Relaxed structures: La2NiSb

In La2NiSb, every Sb atom was replaced by P, As or Sn. Each began in the structure of La2NiSb, and the atoms and the lattice relaxed within its symmetry.

La2NiSb (Pnma), relaxed in BEEF-vdW (VASP):
{"group": "Pnma", "cell": {"a": 8.323, "b": 4.558, "c": 11.863}, "sites": [["La", "4c", 0.0408, 0.25, 0.7982], ["La", "4c", 0.2138, 0.75, 0.5481], ["Ni", "4c", 0.0687, 0.75, 0.9782], ["Sb", "4c", 0.1691, 0.25, 0.3392]]}

La2NiSb (Pnma), relaxed in HSE12 (our DFT code):
{"group": "Pnma", "cell": {"a": 8.217, "b": 4.592, "c": 11.731}, "sites": [["La", "4c", 0.0385, 0.25, 0.8013], ["La", "4c", 0.2201, 0.75, 0.5473], ["Ni", "4c", 0.0691, 0.75, 0.9774], ["Sb", "4c", 0.1704, 0.25, 0.3405]]}

La2NiP (Pnma), relaxed in PBEsol (our DFT code):
{"group": "Pnma", "cell": {"a": 7.678, "b": 4.227, "c": 11.077}, "sites": [["La", "4c", 0.0382, 0.25, 0.787], ["La", "4c", 0.193, 0.75, 0.5439], ["Ni", "4c", 0.0838, 0.75, 0.9732], ["P", "4c", 0.1834, 0.25, 0.337]]}

La2NiP (Pnma), relaxed in BEEF-vdW (VASP):
{"group": "Pnma", "cell": {"a": 7.79, "b": 4.286, "c": 11.401}, "sites": [["La", "4c", 0.0361, 0.25, 0.7862], ["La", "4c", 0.191, 0.75, 0.542], ["Ni", "4c", 0.084, 0.75, 0.9721], ["P", "4c", 0.1832, 0.25, 0.3351]]}

La2NiP (Pnma), relaxed in HSE06 (our DFT code):
{"group": "Pnma", "cell": {"a": 7.721, "b": 4.268, "c": 11.428}, "sites": [["La", "4c", 0.0336, 0.25, 0.7895], ["La", "4c", 0.195, 0.75, 0.541], ["Ni", "4c", 0.0864, 0.75, 0.9714], ["P", "4c", 0.1831, 0.25, 0.3364]]}

La2NiP (Pnma), relaxed in HSE12 (our DFT code):
{"group": "Pnma", "cell": {"a": 7.712, "b": 4.268, "c": 11.459}, "sites": [["La", "4c", 0.0334, 0.25, 0.7898], ["La", "4c", 0.1953, 0.75, 0.541], ["Ni", "4c", 0.087, 0.75, 0.9709], ["P", "4c", 0.1827, 0.25, 0.3363]]}

La2NiAs (Pnma), relaxed in PBEsol (our DFT code):
{"group": "Pnma", "cell": {"a": 7.83, "b": 4.305, "c": 11.234}, "sites": [["As", "4c", 0.1779, 0.25, 0.3357], ["La", "4c", 0.04, 0.25, 0.7913], ["La", "4c", 0.1992, 0.75, 0.5446], ["Ni", "4c", 0.078, 0.75, 0.9765]]}

La2NiAs (Pnma), relaxed in BEEF-vdW (VASP):
{"group": "Pnma", "cell": {"a": 7.962, "b": 4.368, "c": 11.59}, "sites": [["As", "4c", 0.1783, 0.25, 0.3337], ["La", "4c", 0.0362, 0.25, 0.7916], ["La", "4c", 0.1965, 0.75, 0.5428], ["Ni", "4c", 0.0776, 0.75, 0.9756]]}

La2NiAs (Pnma), relaxed in HSE06 (our DFT code):
{"group": "Pnma", "cell": {"a": 7.873, "b": 4.361, "c": 11.535}, "sites": [["As", "4c", 0.1774, 0.25, 0.336], ["La", "4c", 0.0358, 0.25, 0.7934], ["La", "4c", 0.2018, 0.75, 0.5424], ["Ni", "4c", 0.08, 0.75, 0.9749]]}

La2NiAs (Pnma), relaxed in HSE12 (our DFT code):
{"group": "Pnma", "cell": {"a": 7.864, "b": 4.363, "c": 11.549}, "sites": [["As", "4c", 0.177, 0.25, 0.3362], ["La", "4c", 0.0356, 0.25, 0.7937], ["La", "4c", 0.2024, 0.75, 0.5424], ["Ni", "4c", 0.0804, 0.75, 0.9743]]}

La2NiSn (Pnma), relaxed in BEEF-vdW (VASP):
{"group": "Pnma", "cell": {"a": 8.478, "b": 4.578, "c": 11.761}, "sites": [["La", "4c", 0.0474, 0.25, 0.8029], ["La", "4c", 0.2136, 0.75, 0.5476], ["Ni", "4c", 0.0726, 0.75, 0.9745], ["Sn", "4c", 0.1633, 0.25, 0.3366]]}

La2NiSn (Pnma), relaxed in HSE06 (our DFT code):
{"group": "Pnma", "cell": {"a": 8.431, "b": 4.569, "c": 11.645}, "sites": [["La", "4c", 0.0437, 0.25, 0.805], ["La", "4c", 0.2144, 0.75, 0.5457], ["Ni", "4c", 0.074, 0.75, 0.9741], ["Sn", "4c", 0.166, 0.25, 0.3358]]}

La2NiSn (Pnma), relaxed in HSE12 (our DFT code):
{"group": "Pnma", "cell": {"a": 8.437, "b": 4.574, "c": 11.631}, "sites": [["La", "4c", 0.0438, 0.25, 0.8054], ["La", "4c", 0.2142, 0.75, 0.5453], ["Ni", "4c", 0.0746, 0.75, 0.9739], ["Sn", "4c", 0.1659, 0.25, 0.3354]]}
